Os3RuP8 (C2/m)

This crystal was modelled from RuP2 (Pnnm) by replacing 75% of the Ru by Os in an ordered pattern.

PBEsol: plane-wave DFT (our DFT code), gave the structure
GLLB-SC: DFT with a model potential (GPAW), at the PBEsol geometry
PET-OMat-S: machine-learned potential, relaxed for itself

Computing times, on virtual CPUs of a shared Intel Xeon (Granite Rapids) server
Method | k-points | One run
PBEsol (our DFT code) | 5×5×4 | 67 s on 1 CPU
GLLB-SC (GPAW) | 5×5×4 | not given
PET-OMat-S | n/a | under 1 s on 1 CPU
One run is the wall time to compute the 12-atom cell from scratch, at fixed geometry with those k-points, plus any analysis of its bands, orbitals and charges, which differs between methods.

Spin-orbit coupling is left out of the properties listed below, though the crystal holds Os. The formation energy's elemental references include orthorhombic P. In PBEsol, the conduction edge lies off the points of symmetry and was only roughly located, which at times puts the electron mass 10% or more off. In PBEsol, the valence edge lies off the points of symmetry and was only roughly located, which at times puts the hole mass 10% or more off.

Property | PBEsol | GLLB-SC | PET-OMat-S
Band gap (eV) | 0.72 | 1.14 | n/a
Formation energy (eV/atom) | −0.629 | n/a | −0.547
Volume per atom (Å³) | 14.49 | n/a | 14.91
Bulk modulus (GPa) | 222 | n/a | 201
Harmonic-mean electron mass (m_e) | 0.794 | 0.687 | n/a
Harmonic-mean hole mass (m_e) | 0.41 | 0.36 | n/a
Shear modulus (GPa) | 160 | n/a | 130
Debye temperature from elasticity (K) | 576 | n/a | 523

In PBEsol the gap is indirect; the valence edge is mainly P p and Os d; the conduction edge is mainly P p and Os d.

At 0 K, PBEsol finds no imaginary vibration at the zone centre.

The crystal is monoclinic (C2/m). Its primitive cell in POSCAR format:
Os3RuP8
1.0
0 0 5.7988
5.0962 0.0012 2.8994
0.0014 5.8844 0
P Os Ru
8 3 1
Direct
0.0821 0.3372 0.8719
0.5807 0.3372 0.8719
0.9179 0.6628 0.1281
0.4193 0.6628 0.1281
0.919 0.162 0.3713
0.4189 0.1622 0.3712
0.5811 0.8378 0.6288
0.081 0.838 0.6287
0 0.5 0.5
0.5 0.5 0.5
0 0 0
0.5 0 0